Relaxed structures: CaCu2Al

One point defect at a time was put into CaCu2Al: Ca-on-Al antisite; Cu-on-Al antisite; Cu vacancy. The perfect cell has 32 atoms. Its lattice was held, and the atoms relaxed.

CaCu2Al (P63/mmc), relaxed in r2SCAN+D4:
{"group": "P6_3/mmc", "cell": {"a": 4.21, "c": 9.859}, "sites": [["Al", "2a", 0, 0, 0], ["Ca", "2c", "1/3", "2/3", 0.25], ["Cu", "4f", "1/3", "2/3", 0.5383]]}

A neutral Ca-on-Al antisite in CaCu2Al (P63/mmc), 32-atom cell, relaxed in r2SCAN:
{"group": "P-3m1", "cell": {"a": 8.442, "c": 9.951}, "sites": [["Al", "1b", 0, 0, 0.5], ["Al", "3e", 0, 0.5, 0], ["Al", "3f", 0, 0.5, 0.5], ["Ca", "1a", 0, 0, 0], ["Ca", "2d", "1/3", "2/3", 0.7468], ["Ca", "6i", 0.1719, 0.3439, 0.2556], ["Cu", "2d", "1/3", "2/3", 0.0512], ["Cu", "2d", "1/3", "2/3", 0.4631], ["Cu", "6i", 0.1665, 0.3329, 0.5414], ["Cu", "6i", 0.1782, 0.3565, 0.9526]]}

A neutral Ca-on-Al antisite in CaCu2Al (P63/mmc), 32-atom cell, relaxed in PBEsol:
{"group": "P-3m1", "cell": {"a": 8.408, "c": 9.796}, "sites": [["Al", "1b", 0, 0, 0.5], ["Al", "3e", 0, 0.5, 0], ["Al", "3f", 0, 0.5, 0.5], ["Ca", "1a", 0, 0, 0], ["Ca", "2d", "1/3", "2/3", 0.7462], ["Ca", "6i", 0.1719, 0.3437, 0.2551], ["Cu", "2d", "1/3", "2/3", 0.0524], ["Cu", "2d", "1/3", "2/3", 0.4607], ["Cu", "6i", 0.1664, 0.3328, 0.5437], ["Cu", "6i", 0.1778, 0.3555, 0.9497]]}

A neutral Ca-on-Al antisite in CaCu2Al (P63/mmc), 32-atom cell, relaxed in r2SCAN+D4:
{"group": "P-3m1", "cell": {"a": 8.42, "c": 9.859}, "sites": [["Al", "1b", 0, 0, 0.5], ["Al", "3e", 0, 0.5, 0], ["Al", "3f", 0, 0.5, 0.5], ["Ca", "1a", 0, 0, 0], ["Ca", "2d", "1/3", "2/3", 0.7465], ["Ca", "6i", 0.1718, 0.3437, 0.2556], ["Cu", "2d", "1/3", "2/3", 0.0521], ["Cu", "2d", "1/3", "2/3", 0.4618], ["Cu", "6i", 0.1664, 0.3329, 0.5429], ["Cu", "6i", 0.1781, 0.3563, 0.951]]}

A neutral Cu-on-Al antisite in CaCu2Al (P63/mmc), 32-atom cell, relaxed in r2SCAN:
{"group": "P-3m1", "cell": {"a": 8.442, "c": 9.951}, "sites": [["Al", "1b", 0, 0, 0.5], ["Al", "3e", 0, 0.5, 0], ["Al", "3f", 0, 0.5, 0.5], ["Ca", "2d", "1/3", "2/3", 0.7496], ["Ca", "6i", 0.1647, 0.3293, 0.2493], ["Cu", "1a", 0, 0, 0], ["Cu", "2d", "1/3", "2/3", 0.0384], ["Cu", "2d", "1/3", "2/3", 0.4635], ["Cu", "6i", 0.1658, 0.3316, 0.9639], ["Cu", "6i", 0.1667, 0.3335, 0.537]]}

A neutral Cu-on-Al antisite in CaCu2Al (P63/mmc), 32-atom cell, relaxed in PBEsol:
{"group": "P-3m1", "cell": {"a": 8.408, "c": 9.796}, "sites": [["Al", "1b", 0, 0, 0.5], ["Al", "3e", 0, 0.5, 0], ["Al", "3f", 0, 0.5, 0.5], ["Ca", "2d", "1/3", "2/3", 0.7493], ["Ca", "6i", 0.1644, 0.3288, 0.2493], ["Cu", "1a", 0, 0, 0], ["Cu", "2d", "1/3", "2/3", 0.0408], ["Cu", "2d", "1/3", "2/3", 0.4606], ["Cu", "6i", 0.1656, 0.3313, 0.9614], ["Cu", "6i", 0.1667, 0.3335, 0.5391]]}

A neutral Cu-on-Al antisite in CaCu2Al (P63/mmc), 32-atom cell, relaxed in r2SCAN+D4:
{"group": "P-3m1", "cell": {"a": 8.42, "c": 9.859}, "sites": [["Al", "1b", 0, 0, 0.5], ["Al", "3e", 0, 0.5, 0], ["Al", "3f", 0, 0.5, 0.5], ["Ca", "2d", "1/3", "2/3", 0.7497], ["Ca", "6i", 0.1647, 0.3293, 0.2493], ["Cu", "1a", 0, 0, 0], ["Cu", "2d", "1/3", "2/3", 0.0396], ["Cu", "2d", "1/3", "2/3", 0.4623], ["Cu", "6i", 0.1658, 0.3317, 0.9628], ["Cu", "6i", 0.1667, 0.3335, 0.5381]]}

A neutral Cu vacancy in CaCu2Al (P63/mmc), 32-atom cell, relaxed in r2SCAN:
{"group": "P3m1", "cell": {"a": 8.442, "c": 9.951}, "sites": [["Al", "1b", "1/3", "2/3", 0.0009], ["Al", "1b", "1/3", "2/3", 0.5079], ["Al", "3d", 0.3316, 0.1658, 0.4931], ["Al", "3d", 0.333, 0.1665, 0.9986], ["Ca", "1a", 0, 0, 0.2629], ["Ca", "1c", "2/3", "1/3", 0.7482], ["Ca", "3d", 0.1678, 0.3355, 0.7517], ["Ca", "3d", 0.5001, 0.0002, 0.2491], ["Cu", "1a", 0, 0, 0.9666], ["Cu", "1c", "2/3", "1/3", 0.0354], ["Cu", "1c", "2/3", "1/3", 0.4615], ["Cu", "3d", 0.0001, 0.5, 0.9631], ["Cu", "3d", 0.1666, 0.3331, 0.038], ["Cu", "3d", 0.1685, 0.3369, 0.4601], ["Cu", "3d", 0.5003, 0.0005, 0.5386]]}

A neutral Cu vacancy in CaCu2Al (P63/mmc), 32-atom cell, relaxed in PBEsol:
{"group": "P3m1", "cell": {"a": 8.408, "c": 9.796}, "sites": [["Al", "1b", "1/3", "2/3", 0.0006], ["Al", "1b", "1/3", "2/3", 0.5098], ["Al", "3d", 0.3299, 0.165, 0.4928], ["Al", "3d", 0.3331, 0.1665, 0.9991], ["Ca", "1a", 0, 0, 0.2617], ["Ca", "1c", "2/3", "1/3", 0.7489], ["Ca", "3d", 0, 0.5, 0.2491], ["Ca", "3d", 0.1672, 0.3345, 0.7515], ["Cu", "1a", 0, 0, 0.9649], ["Cu", "1c", "2/3", "1/3", 0.0383], ["Cu", "1c", "2/3", "1/3", 0.4598], ["Cu", "3d", 0.0001, 0.5, 0.9606], ["Cu", "3d", 0.1666, 0.3332, 0.0406], ["Cu", "3d", 0.1688, 0.3375, 0.4573], ["Cu", "3d", 0.5005, 0.001, 0.541]]}

A neutral Cu vacancy in CaCu2Al (P63/mmc), 32-atom cell, relaxed in r2SCAN+D4:
{"group": "P3m1", "cell": {"a": 8.42, "c": 9.859}, "sites": [["Al", "1b", "1/3", "2/3", 0.0009], ["Al", "1b", "1/3", "2/3", 0.508], ["Al", "3d", 0.3314, 0.1657, 0.4931], ["Al", "3d", 0.333, 0.1665, 0.9986], ["Ca", "1a", 0, 0, 0.2628], ["Ca", "1c", "2/3", "1/3", 0.7483], ["Ca", "3d", 0.1673, 0.3346, 0.7516], ["Ca", "3d", 0.5001, 0.0002, 0.2491], ["Cu", "1a", 0, 0, 0.9654], ["Cu", "1c", "2/3", "1/3", 0.0367], ["Cu", "1c", "2/3", "1/3", 0.4604], ["Cu", "3d", 0.0001, 0.5001, 0.9619], ["Cu", "3d", 0.1665, 0.3331, 0.0393], ["Cu", "3d", 0.1685, 0.3369, 0.459], ["Cu", "3d", 0.5003, 0.0006, 0.5398]]}
